Relaxed structures: ScAlN2

Biaxial strain was applied to ScAlN2 in the (0001) plane. Positive strain is tensile. Indices refer to the conventional cell of the ordered crystal (R-3m). On the cubic axes of the simpler crystal in which Al and Sc aren't told apart, (0001) is of the type {111}. The atoms and the rest of the lattice relaxed, so that the only stress is the imposed one.

ScAlN2 (R-3m), -1.6% biaxial strain in the (0001) plane, relaxed in PBEsol (VASP):
{"group": "R-3m", "cell": {"a": 2.985, "c": 14.785}, "sites": [["Al", "3b", 0, 0, 0.5], ["N", "6c", 0, 0, 0.2433], ["Sc", "3a", 0, 0, 0]]}

ScAlN2 (R-3m), -1.6% biaxial strain in the (0001) plane, relaxed in LDA (CP2K):
{"group": "R-3m", "cell": {"a": 2.957, "c": 14.635}, "sites": [["Al", "3b", 0, 0, 0.5], ["N", "6c", 0, 0, 0.2433], ["Sc", "3a", 0, 0, 0]]}

ScAlN2 (R-3m), -0.8% biaxial strain in the (0001) plane, relaxed in PBEsol (VASP):
{"group": "R-3m", "cell": {"a": 3.009, "c": 14.74}, "sites": [["Al", "3b", 0, 0, 0.5], ["N", "6c", 0, 0, 0.2434], ["Sc", "3a", 0, 0, 0]]}

ScAlN2 (R-3m), -0.8% biaxial strain in the (0001) plane, relaxed in LDA (CP2K):
{"group": "R-3m", "cell": {"a": 2.981, "c": 14.591}, "sites": [["Al", "3b", 0, 0, 0.5], ["N", "6c", 0, 0, 0.2435], ["Sc", "3a", 0, 0, 0]]}

ScAlN2 (R-3m), +0.8% biaxial strain in the (0001) plane, relaxed in PBEsol (VASP):
{"group": "R-3m", "cell": {"a": 3.057, "c": 14.653}, "sites": [["Al", "3b", 0, 0, 0.5], ["N", "6c", 0, 0, 0.2437], ["Sc", "3a", 0, 0, 0]]}

ScAlN2 (R-3m), +0.8% biaxial strain in the (0001) plane, relaxed in LDA (CP2K):
{"group": "R-3m", "cell": {"a": 3.029, "c": 14.506}, "sites": [["Al", "3b", 0, 0, 0.5], ["N", "6c", 0, 0, 0.2438], ["Sc", "3a", 0, 0, 0]]}

ScAlN2 (R-3m), +1.6% biaxial strain in the (0001) plane, relaxed in PBEsol (VASP):
{"group": "R-3m", "cell": {"a": 3.082, "c": 14.609}, "sites": [["Al", "3b", 0, 0, 0.5], ["N", "6c", 0, 0, 0.2438], ["Sc", "3a", 0, 0, 0]]}

ScAlN2 (R-3m), +1.6% biaxial strain in the (0001) plane, relaxed in LDA (CP2K):
{"group": "R-3m", "cell": {"a": 3.053, "c": 14.463}, "sites": [["Al", "3b", 0, 0, 0.5], ["N", "6c", 0, 0, 0.2439], ["Sc", "3a", 0, 0, 0]]}

ScAlN2 (R-3m), +1.6% biaxial strain in the (0001) plane, other dimensions held, relaxed in PBEsol (VASP):
{"group": "R-3m", "cell": {"a": 3.082, "c": 14.696}, "sites": [["Al", "3b", 0, 0, 0.5], ["N", "6c", 0, 0, 0.2438], ["Sc", "3a", 0, 0, 0]]}

ScAlN2 (R-3m), +1.6% biaxial strain in the (0001) plane, other dimensions held, relaxed in LDA (CP2K):
{"group": "R-3m", "cell": {"a": 3.053, "c": 14.549}, "sites": [["Al", "3b", 0, 0, 0.5], ["N", "6c", 0, 0, 0.2439], ["Sc", "3a", 0, 0, 0]]}
